Relaxed structures from a DFT study of Li on C's site in C (Fd-3m)

They can include metastable forms and reference structures, such as a clean host or a free molecule. Learned potentials proposed many of the starting structures, and made any amorphous part.

A periodic cell (C279Li, charge -3), relaxed in r2SCAN:
280
Lattice="0 -7.1195 10.6792 -7.1195 -10.6792 0 10.6792 0 -7.1195" pbc="T T T"
Li 4.006 -10.235 -6.675
C 9.34 -1.34 -6.704
C 4.889 -7.573 -5.79
C 6.674 -5.784 -5.785
C 8.454 -4.003 -5.784
C 8.465 -0.441 -5.79
C 3.008 -9.237 -5.678
C 2.221 -10.206 -4.891
C 3.975 -8.449 -4.891
C 5.778 -6.679 -4.901
C 7.564 -4.894 -4.896
C 5.784 -3.114 -4.895
C 9.35 -3.109 -4.9
C 7.571 -1.33 -4.901
C 3.119 -11.119 -4.015
C 1.316 -9.352 -3.986
C 4.888 -9.348 -4.016
C 6.669 -7.567 -4.009
C 3.121 -7.545 -3.987
C 4.893 -5.783 -4.004
C 6.675 -4.003 -4.005
C 4.894 -2.225 -4.003
C 8.458 -2.221 -4.009
C 6.676 -0.445 -4.004
C 2.23 -12.009 -3.121
C 0.432 -10.23 -3.102
C 4.004 -10.232 -3.123
C 2.221 -8.45 -3.11
C 5.777 -8.459 -3.122
C 0.445 -6.673 -3.114
C 3.997 -6.661 -3.104
C 7.561 -6.677 -3.119
C 2.224 -4.891 -3.111
C 5.784 -4.893 -3.116
C 4.002 -3.111 -3.111
C 7.568 -3.112 -3.118
C 5.785 -1.334 -3.114
C 3.115 -12.905 -2.226
C -2.225 -11.124 -2.224
C 1.333 -11.124 -2.225
C 4.893 -11.121 -2.229
C -0.453 -9.345 -2.216
C 3.112 -9.343 -2.226
C 1.334 -7.563 -2.221
C 4.89 -7.562 -2.228
C -0.443 -5.783 -2.224
C 3.117 -5.775 -2.216
C 6.673 -5.785 -2.228
C 1.336 -4.002 -2.223
C 4.895 -4.002 -2.223
C 8.454 -4.004 -2.227
C 3.112 -2.22 -2.219
C 6.676 -2.225 -2.226
C 2.226 -13.795 -1.335
C 0.446 -12.014 -1.334
C 4.005 -12.009 -1.341
C -1.34 -10.232 -1.328
C 2.224 -10.233 -1.336
C 5.783 -10.233 -1.338
C -3.11 -8.451 -1.336
C 0.442 -8.452 -1.331
C 4.002 -8.454 -1.337
C 7.561 -8.456 -1.338
C -1.332 -6.671 -1.334
C 2.224 -6.671 -1.332
C 5.779 -6.676 -1.341
C 0.446 -4.892 -1.333
C 4.003 -4.888 -1.328
C 7.566 -4.896 -1.337
C 2.22 -3.107 -1.326
C 5.787 -3.113 -1.334
C 4 -1.329 -1.327
C 4.893 -12.896 -0.454
C 6.666 -7.563 -0.455
C 3.115 -14.685 -0.445
C 1.335 -12.906 -0.445
C -4.014 -11.118 -0.438
C -0.446 -11.124 -0.443
C 3.112 -11.124 -0.447
C -2.229 -9.344 -0.441
C 1.333 -9.343 -0.444
C 4.892 -9.343 -0.447
C -0.446 -7.562 -0.442
C 3.114 -7.563 -0.445
C -3.986 -7.544 -0.437
C -2.217 -5.775 -0.443
C 1.336 -5.782 -0.442
C 4.895 -5.784 -0.445
C 8.454 -5.786 -0.447
C -0.442 -4 -0.443
C 3.117 -4.001 -0.44
C 6.677 -4.006 -0.445
C 1.331 -2.213 -0.438
C 4.896 -2.225 -0.443
C 0.449 -13.798 0.448
C 4.009 -13.782 0.432
C -1.334 -12.014 0.447
C 2.224 -12.014 0.445
C 5.784 -12.012 0.442
C -3.123 -10.233 0.448
C 0.444 -10.233 0.446
C 4.003 -10.235 0.442
C -1.337 -8.453 0.447
C 2.224 -8.454 0.445
C 5.782 -8.456 0.442
C -4.891 -8.449 0.416
C -3.103 -6.661 0.441
C 0.445 -6.672 0.447
C 4.005 -6.675 0.446
C 7.554 -6.682 0.431
C -1.329 -4.889 0.445
C 2.225 -4.892 0.448
C 5.791 -4.901 0.447
C 9.35 -4.902 0.45
C 0.448 -3.106 0.447
C 4.019 -3.126 0.453
C 2.23 -1.338 0.476
C 1.34 -14.69 1.338
C -3.985 -12.922 1.329
C -0.443 -12.906 1.335
C 3.114 -12.905 1.332
C -2.225 -11.124 1.336
C 1.334 -11.124 1.334
C 4.892 -11.125 1.333
C -4.016 -9.348 1.331
C -0.446 -9.342 1.336
C 3.114 -9.344 1.334
C 6.671 -9.345 1.333
C -2.226 -7.562 1.336
C 1.335 -7.563 1.335
C 4.895 -7.565 1.334
C 8.436 -7.558 1.315
C -0.444 -5.783 1.338
C 3.116 -5.784 1.336
C 6.678 -5.789 1.332
C 10.24 -5.791 1.344
C 1.336 -4.003 1.338
C 4.904 -4.013 1.333
C -0.439 -2.215 1.331
C -5.678 -11.231 1.443
C 4.034 -15.57 2.219
C -1.331 -13.798 2.227
C 2.23 -13.8 2.229
C -6.645 -12.019 2.23
C -3.109 -12.016 2.228
C 0.446 -12.015 2.225
C 4.003 -12.016 2.223
C -4.891 -10.262 2.23
C -1.335 -10.233 2.225
C 2.224 -10.234 2.224
C 5.781 -10.238 2.223
C -3.121 -8.459 2.22
C 0.446 -8.453 2.226
C 4.005 -8.455 2.225
C 7.56 -8.459 2.221
C -1.335 -6.675 2.226
C 2.226 -6.675 2.226
C 5.787 -6.678 2.225
C 9.341 -6.705 2.219
C 0.447 -4.894 2.226
C 4.008 -4.898 2.226
C 7.572 -4.903 2.229
C 2.229 -3.12 2.23
C 1.346 -16.471 3.118
C -0.442 -14.686 3.114
C 3.119 -14.695 3.118
C -5.792 -12.924 3.135
C -2.222 -12.904 3.114
C 1.334 -12.905 3.114
C 4.891 -12.908 3.114
C -3.986 -11.116 3.134
C -0.445 -11.123 3.114
C 3.114 -11.125 3.113
C 6.666 -11.133 3.116
C 8.435 -9.364 3.122
C -2.225 -9.343 3.116
C 1.335 -9.344 3.115
C 4.894 -9.346 3.114
C -0.444 -7.563 3.116
C 3.116 -7.565 3.115
C 6.676 -7.567 3.114
C -2.227 -5.785 3.115
C 1.336 -5.785 3.117
C 4.897 -5.787 3.114
C -0.444 -4.005 3.116
C 3.116 -4.008 3.116
C -1.332 -15.576 4.004
C 2.221 -15.57 4.032
C -3.113 -13.795 4.005
C 0.434 -13.784 4.007
C 4.002 -13.802 4.004
C -4.892 -12.016 4.009
C -1.336 -12.011 4.007
C 2.225 -12.015 4.004
C 5.778 -12.02 4.003
C -3.104 -10.237 4.017
C 0.445 -10.234 4.005
C 4.004 -10.236 4.003
C 7.552 -10.247 4
C -1.335 -8.454 4.004
C 2.226 -8.455 4.005
C 5.786 -8.456 4.003
C 0.447 -6.676 4.006
C 4.008 -6.677 4.005
C 7.573 -6.676 4.002
C -1.334 -4.895 4.003
C 2.228 -4.899 4.008
C 0.45 -3.128 4.018
C -0.44 -16.466 4.891
C -2.223 -14.685 4.893
C 1.317 -14.666 4.886
C -4.004 -12.904 4.896
C -0.45 -12.899 4.891
C 3.114 -12.905 4.894
C -2.22 -11.12 4.901
C 1.336 -11.125 4.894
C 4.893 -11.125 4.895
C -4.007 -9.343 4.893
C -0.444 -9.344 4.895
C 3.116 -9.346 4.894
C 6.674 -9.346 4.894
C -2.227 -7.564 4.893
C 1.337 -7.566 4.896
C 4.897 -7.567 4.894
C -0.445 -5.786 4.895
C 3.117 -5.788 4.896
C 1.334 -4.014 4.903
C -3.111 -15.575 5.782
C 0.441 -15.571 5.786
C -4.892 -13.795 5.784
C -1.336 -13.793 5.785
C 2.222 -13.789 5.787
C -3.113 -12.014 5.787
C 0.443 -12.016 5.782
C 4.003 -12.014 5.784
C -1.331 -10.236 5.787
C 2.225 -10.234 5.785
C 0.446 -8.455 5.786
C 4.005 -8.455 5.785
C -1.334 -6.677 5.784
C 2.227 -6.676 5.787
C 5.791 -6.674 5.779
C 0.447 -4.901 5.79
C -2.215 -16.466 6.667
C -4.004 -14.685 6.673
C -0.446 -14.684 6.674
C -2.225 -12.905 6.675
C 1.336 -12.902 6.675
C -4.006 -11.122 6.673
C -0.441 -11.13 6.669
C 3.115 -11.123 6.677
C -2.225 -9.344 6.672
C 1.336 -9.345 6.675
C -0.444 -7.565 6.675
C 3.117 -7.565 6.676
C 1.336 -5.788 6.678
C -3.101 -17.349 7.553
C -4.891 -15.573 7.56
C -1.335 -15.572 7.565
C -3.115 -13.795 7.565
C -1.335 -12.016 7.563
C -3.115 -10.235 7.563
C 0.443 -10.246 7.554
C -1.337 -8.458 7.559
C 2.221 -8.449 7.571
C 0.446 -6.677 7.572
C -3.985 -16.472 8.437
C -5.793 -14.665 8.434
C -0.436 -9.363 8.436
C -2.223 -14.683 8.456
C -4.006 -12.902 8.454
C -2.224 -11.125 8.454
C 1.331 -7.56 8.466
C -4.89 -17.325 9.341
C -4.893 -13.79 9.341
C -3.115 -12.014 9.342
C -1.336 -10.239 9.342
C 0.418 -8.459 9.341
C -5.678 -16.356 10.127
C -0.552 -7.672 10.127

A periodic cell (C279Li, charge -1, net moment 2 μB), relaxed in r2SCAN:
280
Lattice="0 -7.1195 10.6792 -7.1195 -10.6792 0 10.6792 0 -7.1195" pbc="T T T"
C 9.342 -1.339 -6.681
C 4.892 -7.567 -5.792
C 6.675 -5.784 -5.785
C 8.454 -4.006 -5.784
C 8.457 -0.444 -5.786
C 3 -9.242 -5.679
C 2.221 -10.228 -4.888
C 3.997 -8.454 -4.893
C 5.78 -6.677 -4.899
C 7.563 -4.894 -4.895
C 5.784 -3.115 -4.895
C 9.346 -3.116 -4.895
C 7.567 -1.333 -4.896
C 3.119 -11.129 -4.002
C 4.893 -9.351 -4.005
C 1.321 -9.348 -3.987
C 3.117 -7.55 -3.991
C 6.67 -7.568 -4.009
C 4.894 -5.783 -4.005
C 6.674 -4.003 -4.004
C 4.894 -2.224 -4.004
C 8.457 -2.224 -4.006
C 6.674 -0.445 -4.004
C 2.226 -12.013 -3.114
C 0.438 -10.235 -3.106
C 4.004 -10.236 -3.115
C 2.224 -8.453 -3.111
C 5.781 -8.457 -3.118
C 0.447 -6.675 -3.114
C 4.005 -6.668 -3.108
C 7.562 -6.677 -3.118
C 2.225 -4.893 -3.114
C 5.783 -4.893 -3.115
C 4.003 -3.112 -3.113
C 7.566 -3.114 -3.117
C 5.785 -1.335 -3.114
C 3.113 -12.907 -2.222
C -2.226 -11.124 -2.225
C 1.333 -11.125 -2.222
C 4.895 -11.123 -2.223
C -0.449 -9.345 -2.221
C 3.115 -9.345 -2.224
C 1.335 -7.564 -2.222
C 4.894 -7.564 -2.225
C -0.442 -5.784 -2.224
C 3.115 -5.781 -2.222
C 6.673 -5.785 -2.228
C 1.336 -4.004 -2.224
C 4.894 -4.002 -2.224
C 8.453 -4.005 -2.226
C 3.112 -2.221 -2.221
C 6.675 -2.225 -2.225
C 2.222 -13.794 -1.335
C 0.443 -12.014 -1.333
C 4.005 -12.01 -1.338
C -1.338 -10.234 -1.333
C 2.224 -10.234 -1.334
C 5.786 -10.233 -1.335
C -3.109 -8.45 -1.339
C 0.444 -8.454 -1.333
C 4.004 -8.454 -1.335
C 7.564 -8.454 -1.336
C -1.332 -6.672 -1.335
C 2.225 -6.674 -1.332
C 5.783 -6.675 -1.337
C 0.447 -4.894 -1.333
C 4.005 -4.894 -1.333
C 7.563 -4.895 -1.337
C 2.223 -3.112 -1.33
C 5.785 -3.114 -1.335
C 3.999 -1.33 -1.329
C 4.894 -12.895 -0.453
C 3.113 -14.681 -0.448
C 1.333 -12.904 -0.444
C -4.016 -11.117 -0.438
C -0.447 -11.124 -0.443
C 3.114 -11.122 -0.445
C -2.227 -9.344 -0.445
C 1.334 -9.344 -0.444
C 4.894 -9.344 -0.446
C -0.445 -7.564 -0.444
C 3.115 -7.565 -0.444
C 6.671 -7.564 -0.449
C -3.988 -7.544 -0.446
C -2.218 -5.779 -0.444
C 1.336 -5.784 -0.443
C 4.895 -5.785 -0.445
C 8.453 -5.784 -0.449
C -0.442 -4.004 -0.443
C 3.117 -4.006 -0.444
C 6.675 -4.005 -0.445
C 1.333 -2.223 -0.437
C 4.894 -2.226 -0.443
C 0.446 -13.795 0.446
C 4.006 -13.777 0.429
C -1.337 -12.015 0.446
C 2.223 -12.011 0.444
C 5.786 -12.01 0.443
Li -6.534 -10.231 0.447
C -3.122 -10.234 0.445
C 0.444 -10.233 0.446
C 4.004 -10.233 0.445
C -1.337 -8.454 0.445
C 2.224 -8.454 0.446
C 5.783 -8.455 0.444
C -4.892 -8.442 0.42
C -3.106 -6.664 0.442
C 0.445 -6.675 0.446
C 4.005 -6.675 0.445
C 7.558 -6.675 0.437
C -1.331 -4.892 0.446
C 2.226 -4.896 0.447
C 5.788 -4.898 0.445
C 9.346 -4.896 0.444
C 0.446 -3.113 0.448
C 4.014 -3.126 0.449
C 2.228 -1.348 0.471
C 1.338 -14.684 1.335
C -3.986 -12.925 1.336
C -0.445 -12.905 1.335
C 3.113 -12.899 1.331
C -2.227 -11.124 1.335
C 1.333 -11.123 1.335
C 4.894 -11.123 1.334
C -4.016 -9.351 1.328
C -0.447 -9.345 1.335
C 3.114 -9.344 1.335
C 6.673 -9.344 1.335
C -2.226 -7.564 1.334
C 1.335 -7.565 1.336
C 4.894 -7.565 1.335
C 8.441 -7.561 1.318
C -0.444 -5.785 1.336
C 3.116 -5.786 1.336
C 6.676 -5.786 1.334
C 10.238 -5.78 1.332
C 1.336 -4.008 1.337
C 4.902 -4.011 1.335
C -0.44 -2.227 1.34
C -5.684 -11.267 1.482
C 4.024 -15.544 2.194
C -1.332 -13.796 2.226
C 2.226 -13.793 2.225
C -3.109 -12.018 2.23
C 0.444 -12.013 2.225
C 4.004 -12.012 2.223
C -4.89 -10.259 2.24
C -1.337 -10.235 2.225
C 2.224 -10.234 2.225
C 5.783 -10.234 2.224
C -3.122 -8.459 2.22
C 0.444 -8.455 2.225
C 4.005 -8.455 2.225
C 7.563 -8.456 2.223
C -1.335 -6.676 2.225
C 2.226 -6.676 2.226
C 5.786 -6.677 2.225
C 9.34 -6.681 2.218
C 0.445 -4.897 2.226
C 4.008 -4.899 2.226
C 7.569 -4.897 2.225
C 2.229 -3.126 2.232
C -6.655 -12.044 2.256
C 1.338 -16.466 3.115
C -0.443 -14.684 3.114
C 3.12 -14.681 3.11
C -5.789 -12.935 3.146
C -2.222 -12.906 3.117
C 1.334 -12.902 3.113
C 4.894 -12.901 3.113
C -3.986 -11.123 3.137
C -0.445 -11.123 3.115
C 3.114 -11.123 3.114
C 6.671 -11.126 3.115
C 8.441 -9.359 3.119
C -2.226 -9.345 3.115
C 1.335 -9.344 3.114
C 4.894 -9.344 3.115
C -0.445 -7.565 3.115
C 3.115 -7.565 3.115
C 6.676 -7.565 3.114
C -2.228 -5.786 3.113
C 1.335 -5.787 3.116
C 4.897 -5.787 3.114
C -0.447 -4.01 3.118
C 3.118 -4.011 3.118
C -1.332 -15.575 4.003
C 2.222 -15.569 4.01
C -3.112 -13.796 4.006
C 0.439 -13.787 4.005
C 4.004 -13.794 4.002
C -4.891 -12.02 4.015
C -1.333 -12.014 4.006
C 2.225 -12.014 4.004
C 5.783 -12.014 4.004
C -3.105 -10.237 4.017
C 0.445 -10.234 4.004
C 4.005 -10.234 4.004
C 7.558 -10.241 4.005
C -1.335 -8.455 4.003
C 2.225 -8.455 4.005
C 5.786 -8.455 4.004
C 0.445 -6.676 4.005
C 4.007 -6.676 4.004
C 7.569 -6.675 4.004
C -1.337 -4.899 4.004
C 2.227 -4.899 4.007
C 0.446 -3.132 4.02
C -0.442 -16.464 4.893
C -2.222 -14.686 4.894
C 1.322 -14.668 4.891
C -4.002 -12.906 4.899
C -0.447 -12.901 4.895
C 3.115 -12.903 4.894
C -2.218 -11.124 4.901
C 1.336 -11.123 4.893
C 4.893 -11.124 4.894
C -4.004 -9.343 4.896
C -0.444 -9.344 4.894
C 3.115 -9.345 4.894
C 6.673 -9.345 4.895
C -2.226 -7.565 4.892
C 1.335 -7.565 4.895
C 4.896 -7.565 4.893
C -0.446 -5.787 4.895
C 3.116 -5.787 4.894
C 1.334 -4.014 4.902
C -3.112 -15.574 5.782
C 0.444 -15.573 5.786
C -4.893 -13.794 5.785
C -1.334 -13.794 5.785
C 2.225 -13.791 5.785
C -3.113 -12.014 5.788
C 0.447 -12.014 5.784
C 4.004 -12.013 5.785
C -1.331 -10.235 5.787
C 2.225 -10.234 5.785
C 0.445 -8.455 5.784
C 4.005 -8.455 5.784
C -1.336 -6.676 5.783
C 2.226 -6.676 5.784
C 5.789 -6.674 5.781
C 0.445 -4.899 5.787
C -2.218 -16.465 6.668
C -4.002 -14.682 6.671
C -0.444 -14.684 6.675
C -2.222 -12.903 6.675
C 1.336 -12.903 6.675
C -4.004 -11.122 6.675
C -0.443 -11.128 6.672
C 3.115 -11.122 6.676
C -2.224 -9.344 6.674
C 1.336 -9.344 6.674
C -0.445 -7.564 6.673
C 3.117 -7.565 6.673
C 1.335 -5.785 6.673
C -3.105 -17.351 7.553
C -4.891 -15.568 7.554
C -1.333 -15.573 7.564
C -3.112 -13.792 7.563
C -1.333 -12.015 7.566
C -3.113 -10.233 7.565
C 0.446 -10.24 7.559
C -1.335 -8.455 7.561
C 2.223 -8.451 7.567
C 0.445 -6.673 7.565
C -3.987 -16.464 8.433
C -5.789 -14.653 8.424
C -0.441 -9.357 8.441
C -2.221 -14.682 8.453
C -4.002 -12.899 8.452
C -2.223 -11.124 8.455
C 1.334 -7.557 8.455
C -4.89 -17.329 9.329
C -4.892 -13.783 9.337
C -3.113 -12.012 9.344
C -1.334 -10.236 9.344
C 0.438 -8.454 9.343
C -5.685 -16.322 10.088
C -0.557 -7.665 10.13

A periodic cell (C279Li, charge +1, net moment 2 μB), relaxed in r2SCAN:
280
Lattice="0 -7.1195 10.6792 -7.1195 -10.6792 0 10.6792 0 -7.1195" pbc="T T T"
C 9.358 -1.322 -6.665
Li 4.284 -9.96 -6.397
C 4.884 -7.563 -5.795
C 6.673 -5.785 -5.787
C 8.454 -4.006 -5.784
C 8.448 -0.441 -5.782
C 2.919 -9.204 -5.646
C 2.195 -10.23 -4.876
C 3.986 -8.447 -4.888
C 5.781 -6.678 -4.898
C 7.563 -4.896 -4.894
C 5.784 -3.116 -4.894
C 9.344 -3.118 -4.893
C 7.563 -1.336 -4.894
C 3.116 -11.123 -4.001
C 4.884 -9.354 -4.004
C 1.304 -9.338 -3.976
C 6.67 -7.568 -4.009
C 3.101 -7.544 -3.985
C 4.892 -5.784 -4.006
C 6.674 -4.005 -4.005
C 4.894 -2.226 -4.005
C 8.455 -2.226 -4.005
C 6.672 -0.445 -4.003
C 2.224 -12.015 -3.114
C 0.432 -10.235 -3.102
C 4 -10.237 -3.112
C 2.216 -8.451 -3.104
C 5.781 -8.457 -3.119
C 0.443 -6.671 -3.112
C 4.003 -6.668 -3.108
C 7.562 -6.677 -3.117
C 2.225 -4.891 -3.112
C 5.784 -4.896 -3.116
C 4.005 -3.115 -3.115
C 7.565 -3.116 -3.115
C 5.785 -1.337 -3.115
C 3.114 -12.906 -2.223
C -2.223 -11.125 -2.227
C 1.332 -11.125 -2.222
C 4.895 -11.125 -2.223
C -0.452 -9.343 -2.218
C 3.111 -9.344 -2.221
C 1.33 -7.56 -2.217
C 4.892 -7.566 -2.225
C -0.444 -5.781 -2.223
C 3.113 -5.781 -2.22
C 6.673 -5.786 -2.227
C 1.336 -4.004 -2.223
C 4.895 -4.005 -2.225
C 8.454 -4.006 -2.226
C 3.115 -2.225 -2.225
C 6.676 -2.226 -2.226
C 2.223 -13.795 -1.336
C 0.445 -12.016 -1.334
C 4.004 -12.012 -1.337
C -1.337 -10.235 -1.333
C 2.223 -10.235 -1.333
C 5.784 -10.233 -1.335
C -3.106 -8.451 -1.343
C 0.442 -8.453 -1.33
C 4.004 -8.454 -1.334
C 7.564 -8.453 -1.336
C -1.333 -6.672 -1.334
C 2.224 -6.673 -1.331
C 5.784 -6.676 -1.336
C 0.447 -4.894 -1.333
C 4.006 -4.895 -1.333
C 7.565 -4.896 -1.337
C 2.227 -3.116 -1.333
C 5.787 -3.116 -1.336
C 4.006 -1.337 -1.335
C 4.896 -12.896 -0.452
C -3.986 -7.545 -0.459
C 3.115 -14.682 -0.449
C 1.335 -12.905 -0.445
C -4.001 -11.124 -0.444
C -0.445 -11.125 -0.444
C 3.114 -11.123 -0.445
C -2.224 -9.344 -0.446
C 1.334 -9.344 -0.443
C 4.894 -9.344 -0.445
C -0.446 -7.563 -0.443
C 3.114 -7.565 -0.443
C 6.674 -7.565 -0.446
C -2.221 -5.779 -0.446
C 1.335 -5.785 -0.442
C 4.896 -5.787 -0.445
C 8.455 -5.785 -0.447
C -0.443 -4.005 -0.443
C 3.118 -4.009 -0.443
C 6.676 -4.007 -0.446
C 1.339 -2.232 -0.44
C 4.898 -2.228 -0.445
C 0.446 -13.795 0.444
C 4.004 -13.781 0.431
C -1.333 -12.017 0.444
C 2.224 -12.013 0.444
C 5.785 -12.009 0.442
C -3.113 -10.239 0.442
C 0.445 -10.235 0.446
C 4.005 -10.233 0.445
C -1.335 -8.455 0.446
C 2.225 -8.455 0.446
C 5.785 -8.454 0.445
C -4.89 -8.448 0.426
C -3.109 -6.668 0.444
C 0.445 -6.675 0.447
C 4.006 -6.676 0.445
C 7.565 -6.673 0.443
C -1.333 -4.893 0.446
C 2.227 -4.898 0.447
C 5.789 -4.899 0.444
C 9.345 -4.894 0.442
C 0.448 -3.118 0.448
C 4.018 -3.129 0.445
C 2.244 -1.365 0.45
C 1.336 -14.684 1.334
C -3.976 -12.936 1.341
C -0.443 -12.906 1.335
C 3.115 -12.9 1.332
C -2.221 -11.128 1.335
C 1.335 -11.123 1.335
C 4.895 -11.121 1.334
C -4.005 -9.355 1.324
C -0.445 -9.345 1.335
C 3.115 -9.344 1.335
C 6.675 -9.343 1.335
C -2.226 -7.565 1.333
C 1.335 -7.565 1.336
C 4.895 -7.565 1.335
C 8.451 -7.565 1.33
C -0.445 -5.786 1.336
C 3.117 -5.788 1.336
C 6.677 -5.787 1.335
C 10.239 -5.781 1.327
C 1.337 -4.011 1.338
C 4.903 -4.014 1.336
C -0.441 -2.233 1.338
C -5.644 -11.322 1.476
C 4.009 -15.554 2.194
C -1.331 -13.797 2.224
C 2.224 -13.793 2.223
C -6.671 -12.045 2.244
C -3.105 -12.023 2.228
C 0.445 -12.013 2.224
C 4.004 -12.011 2.223
C -4.888 -10.253 2.231
C -1.334 -10.235 2.224
C 2.225 -10.234 2.224
C 5.785 -10.233 2.225
C -3.119 -8.458 2.221
C 0.445 -8.455 2.225
C 4.005 -8.455 2.225
C 7.567 -8.452 2.227
C -1.336 -6.677 2.225
C 2.226 -6.677 2.225
C 5.786 -6.676 2.225
C 9.358 -6.666 2.237
C 0.445 -4.899 2.227
C 4.009 -4.901 2.226
C 7.565 -4.894 2.224
C 2.232 -3.13 2.231
C 1.329 -16.461 3.118
C -0.446 -14.683 3.115
C 3.116 -14.679 3.115
C -5.779 -12.937 3.143
C -2.218 -12.908 3.118
C 1.333 -12.9 3.114
C 4.895 -12.899 3.111
C -3.985 -11.138 3.134
C -0.445 -11.123 3.115
C 3.115 -11.122 3.114
C 6.675 -11.123 3.114
C -2.226 -9.346 3.113
C 1.335 -9.344 3.114
C 4.895 -9.344 3.115
C 8.451 -9.348 3.114
C -0.446 -7.566 3.114
C 3.115 -7.566 3.114
C 6.674 -7.564 3.115
C -2.227 -5.787 3.114
C 1.336 -5.788 3.115
C 4.896 -5.788 3.115
C -0.445 -4.01 3.117
C 3.12 -4.014 3.118
C -1.335 -15.574 4.004
C 2.196 -15.554 4.007
C -3.112 -13.796 4.005
C 0.433 -13.781 4.004
C 4.001 -13.79 4.001
C -4.892 -12.022 4.014
C -1.335 -12.011 4.007
C 2.223 -12.011 4.004
C 5.784 -12.013 4.004
C -3.109 -10.235 4.011
C 0.445 -10.233 4.004
C 4.005 -10.234 4.004
C 7.564 -10.235 4.008
C -1.336 -8.455 4.003
C 2.225 -8.455 4.004
C 5.785 -8.455 4.005
C 0.445 -6.677 4.004
C 4.006 -6.677 4.004
C 7.563 -6.673 4.006
C -1.336 -4.898 4.004
C 2.227 -4.901 4.006
C 0.445 -3.13 4.017
C -0.448 -16.462 4.895
C -2.223 -14.684 4.894
C 1.305 -14.656 4.9
C -4 -12.907 4.899
C -0.451 -12.896 4.896
C 3.112 -12.899 4.895
C -2.222 -11.123 4.899
C 1.334 -11.122 4.895
C 4.894 -11.123 4.894
C -4.006 -9.345 4.894
C -0.445 -9.344 4.894
C 3.115 -9.345 4.893
C 6.674 -9.345 4.895
C -2.226 -7.566 4.892
C 1.335 -7.566 4.893
C 4.895 -7.566 4.893
C -0.445 -5.787 4.893
C 3.117 -5.787 4.894
C 1.337 -4.013 4.9
C -3.112 -15.574 5.781
C 0.432 -15.567 5.79
C -4.893 -13.794 5.783
C -1.338 -13.79 5.785
C 2.217 -13.782 5.788
C -3.113 -12.013 5.787
C 0.443 -12.009 5.786
C 4.004 -12.013 5.784
C -1.333 -10.232 5.787
C 2.226 -10.233 5.784
C 0.446 -8.455 5.783
C 4.006 -8.456 5.783
C -1.335 -6.676 5.783
C 2.227 -6.677 5.782
C 5.786 -6.675 5.782
C 0.445 -4.898 5.785
C -2.219 -16.463 6.668
C -4 -14.681 6.668
C -0.451 -14.678 6.678
C -2.224 -12.901 6.676
C 1.331 -12.896 6.679
C -4.003 -11.121 6.674
C -0.445 -11.122 6.676
C 3.114 -11.122 6.675
C -2.225 -9.343 6.673
C 1.336 -9.344 6.673
C -0.444 -7.564 6.671
C 3.118 -7.565 6.671
C 1.337 -5.785 6.67
C -3.102 -17.355 7.551
C -4.888 -15.569 7.551
C -1.335 -15.572 7.565
C -3.113 -13.791 7.563
C -1.333 -12.011 7.566
C -3.113 -10.231 7.565
C 0.448 -10.233 7.565
C -1.332 -8.452 7.565
C 2.227 -8.455 7.563
C 0.447 -6.674 7.561
C -3.977 -16.458 8.423
C -5.779 -14.655 8.422
C -4.001 -12.896 8.45
C -0.445 -9.348 8.449
C 1.338 -7.561 8.447
C -2.22 -14.679 8.452
C -2.223 -11.122 8.454
C -4.876 -17.35 9.315
C -4.892 -13.783 9.335
C -3.112 -12.01 9.344
C -1.331 -10.232 9.347
C 0.455 -8.441 9.357
C -5.647 -16.324 10.038
C -0.502 -7.622 10.176
